Relaxed structures: LiAuSe

Superlattices of LiAuSe and LiAuS were built with (001) interfaces. Each has n planes of Se and then n of S, and n was varied. Each stands free: its atoms and lattice relaxed, so the two kinds of layer share one in-plane lattice. The two pure crystals are given unstrained, in the same structure.

LiAuSe (Cmcm), relaxed in PBEsol (GPAW) (doubtful: it relaxed to a cell whose proportions differ from the given one's by over 8%):
{"group": "Cmcm", "cell": {"a": 4.936, "b": 10.368, "c": 5.746}, "sites": [["Au", "4a", 0, 0, 0], ["Li", "4c", 0, 0.2412, 0.25], ["Se", "4c", 0, 0.1925, 0.75]]}

Li2Au2SeS (Amm2), 1 + 1 superlattice, relaxed in PBEsol (GPAW):
{"group": "Amm2", "cell": {"a": 5.728, "b": 4.762, "c": 10.304}, "sites": [["Au", "4c", 0.2493, 0, 0.0055], ["Li", "2a", 0, 0, 0.7515], ["Li", "2b", 0.5, 0, 0.2395], ["S", "2a", 0, 0, 0.1857], ["Se", "2b", 0.5, 0, 0.8123]]}

Li2Au2SeS (Amm2), 1 + 1 superlattice, relaxed in r2SCAN (VASP):
{"group": "Amm2", "cell": {"a": 5.788, "b": 4.612, "c": 10.577}, "sites": [["Au", "4c", 0.2489, 0, 0.0061], ["Li", "2a", 0, 0, 0.7559], ["Li", "2b", 0.5, 0, 0.2325], ["S", "2a", 0, 0, 0.1797], ["Se", "2b", 0.5, 0, 0.8198]]}

Li2Au2SeS (C2/m), 2 + 2 superlattice, relaxed in PBEsol (GPAW):
{"group": "C2/m", "cell": {"a": 10.25, "b": 4.773, "c": 11.468, "beta": 90.31}, "sites": [["Au", "2a", 0, 0, 0], ["Au", "2c", 0, 0, 0.5], ["Au", "4i", 0.0008, 0, 0.747], ["Li", "4i", 0.2368, 0, 0.1368], ["Li", "4i", 0.2474, 0.5, 0.384], ["S", "4i", 0.1827, 0, 0.3778], ["Se", "4i", 0.1926, 0, 0.8741]]}

Li2Au2SeS (C2/m), 2 + 2 superlattice, relaxed in r2SCAN (VASP):
{"group": "C2/m", "cell": {"a": 10.556, "b": 4.61, "c": 11.585, "beta": 90.26}, "sites": [["Au", "2a", 0, 0, 0], ["Au", "2c", 0, 0, 0.5], ["Au", "4i", 0.0007, 0, 0.2541], ["Li", "4i", 0.2294, 0, 0.1374], ["Li", "4i", 0.245, 0, 0.6158], ["S", "4i", 0.1767, 0, 0.3789], ["Se", "4i", 0.1839, 0, 0.8726]]}

LiAuS (Cmcm), relaxed in HSE06 (VASP):
{"group": "Cmcm", "cell": {"a": 4.49, "b": 10.315, "c": 5.893}, "sites": [["Au", "4a", 0, 0, 0], ["Li", "4c", 0, 0.2476, 0.25], ["S", "4c", 0, 0.1741, 0.75]]}

LiAuS (Cmcm), relaxed in PBEsol (GPAW):
{"group": "Cmcm", "cell": {"a": 4.608, "b": 10.079, "c": 5.743}, "sites": [["Au", "4a", 0, 0, 0], ["Li", "4c", 0, 0.2474, 0.25], ["S", "4c", 0, 0.1829, 0.75]]}

LiAuS (Cmcm), relaxed in r2SCAN (VASP):
{"group": "Cmcm", "cell": {"a": 4.471, "b": 10.286, "c": 5.814}, "sites": [["Au", "4a", 0, 0, 0], ["Li", "4c", 0, 0.2412, 0.25], ["S", "4c", 0, 0.1769, 0.75]]}
